Relaxed structures: Ge5Si11

One point defect at a time was put into Ge5Si11: Ge vacancy (site 2 of 5); Si-on-Ge antisite (site 2 of 5); Ge vacancy (site 4 of 5). The perfect cell has 32 atoms. Its lattice was held, and the atoms relaxed.

Ge5Si11 (Pm), relaxed in PBE (GPAW):
{"group": "Pm", "cell": {"a": 6.778, "b": 3.917, "c": 12.927, "beta": 90.04}, "sites": [["Ge", "1a", 0.168, 0, 0.7224], ["Ge", "1a", 0.1727, 0, 0.5305], ["Ge", "1a", 0.828, 0, 0.4717], ["Ge", "1a", 0.837, 0, 0.2801], ["Ge", "1b", 0.6627, 0.5, 0.2137], ["Si", "1a", 0.1671, 0, 0.0311], ["Si", "1a", 0.1718, 0, 0.2169], ["Si", "1a", 0.8285, 0, 0.7823], ["Si", "1a", 0.8339, 0, 0.9675], ["Si", "1b", 0.3306, 0.5, 0.2802], ["Si", "1b", 0.3329, 0.5, 0.9697], ["Si", "1b", 0.3372, 0.5, 0.7858], ["Si", "1b", 0.3384, 0.5, 0.4654], ["Si", "1b", 0.6601, 0.5, 0.5354], ["Si", "1b", 0.6643, 0.5, 0.7209], ["Si", "1b", 0.6667, 0.5, 0.0263]]}

A neutral Ge vacancy (site 2 of 5) in Ge5Si11 (Pm), 32-atom cell, relaxed in PBE (GPAW):
31
Lattice="-6.7778 3.9171 -0.0021 6.7778 3.9171 0.0021 -0.004 -3.9171 -12.9274" pbc="T T T"
Si -1.184 0.01 -12.555
Si 5.594 -0.01 -12.553
Si 2.223 1.959 -12.61
Si 2.156 -1.959 -12.285
Si -1.182 -0.043 -10.171
Ge 2.257 1.959 -10.195
Si -1.182 3.96 -10.171
Ge 1.155 -0.152 -9.452
Ge 1.155 4.069 -9.452
Si 4.497 1.959 -9.296
Si -2.002 1.959 -9.245
Ge 1.194 -0.026 -6.925
Si -2.221 1.959 -6.886
Si 4.483 1.959 -6.905
Ge 1.194 3.944 -6.925
Ge -1.125 -0.03 -6.06
Si 2.289 1.959 -6.051
Ge -1.125 3.947 -6.06
Si -4.441 1.959 -6.017
Ge -1.142 -0.028 -3.557
Si -4.508 1.959 -3.599
Si 2.254 1.959 -3.632
Ge -1.142 3.945 -3.557
Si 1.163 0.01 -2.785
Si -2.282 1.959 -2.791
Si 1.163 3.907 -2.785
Si 4.436 1.959 -2.707
Si -2.29 1.959 -0.412
Si 1.107 3.88 -0.366
Si -5.671 3.954 -0.368
Si -2.392 5.876 -0.297

A neutral Si-on-Ge antisite (site 2 of 5) in Ge5Si11 (Pm), 32-atom cell, relaxed in PBE (GPAW):
32
Lattice="-6.7778 3.9171 -0.0021 6.7778 3.9171 0.0021 -0.004 -3.9171 -12.9274" pbc="T T T"
Si 2.255 1.959 -12.587
Si 2.257 -1.959 -12.54
Si -1.136 0 -12.526
Si 5.641 0 -12.524
Si -4.493 1.959 -10.161
Ge 2.283 1.959 -10.164
Si -1.168 0 -10.125
Si -1.168 3.918 -10.125
Ge 1.118 -0.027 -9.322
Si -2.276 1.959 -9.319
Si 4.535 1.959 -9.307
Ge 1.118 3.945 -9.322
Si -2.302 1.959 -6.916
Si 4.483 1.959 -6.912
Ge 1.165 -0.005 -6.838
Ge 1.165 3.922 -6.838
Ge -1.172 0.001 -6.075
Ge -1.172 3.916 -6.075
Si -4.478 1.959 -6.001
Si 2.3 1.959 -6.016
Ge -1.139 -0.001 -3.589
Si -4.505 1.959 -3.601
Si 2.273 1.959 -3.614
Ge -1.139 3.918 -3.589
Si 1.163 0.004 -2.808
Si -2.285 1.959 -2.77
Si 4.488 1.959 -2.766
Si 1.163 3.913 -2.808
Si -2.256 1.959 -0.392
Si -5.649 3.923 -0.412
Si 1.129 3.912 -0.41
Si -2.262 5.876 -0.386

A neutral Ge vacancy (site 4 of 5) in Ge5Si11 (Pm), 32-atom cell, relaxed in PBE (GPAW) (doubtful: the cell, or its vacuum, may be too small for this result):
31
Lattice="-6.7778 3.9171 -0.0021 6.7778 3.9171 0.0021 -0.004 -3.9171 -12.9274" pbc="T T T"
Si 2.282 -1.931 -12.589
Si 5.7 0 -12.553
Si 2.282 1.931 -12.589
Si -1.145 0 -12.521
Si -1.16 3.917 -10.177
Si -1.271 0 -10.074
Ge 2.195 1.875 -10.141
Ge -4.583 2.043 -10.143
Ge 1.113 3.917 -9.352
Si 4.459 1.891 -9.346
Si -2.319 2.026 -9.348
Ge 0.931 0 -9.072
Si 4.13 1.234 -7.112
Si -2.648 2.684 -7.114
Ge 1.288 3.917 -6.883
Ge 0.724 0 -6.393
Si 2.213 1.896 -5.933
Si -4.565 2.021 -5.935
Ge -0.962 3.917 -5.937
Ge -0.836 0 -3.923
Si -4.363 1.933 -3.57
Si 2.415 1.985 -3.568
Ge -1.05 3.917 -3.502
Si -2.106 1.856 -2.861
Si 4.672 2.061 -2.859
Si 1.333 0 -2.792
Si 1.26 3.917 -2.782
Si -2.21 1.928 -0.44
Si -5.591 3.917 -0.41
Si 1.129 3.917 -0.406
Si -2.21 5.907 -0.44
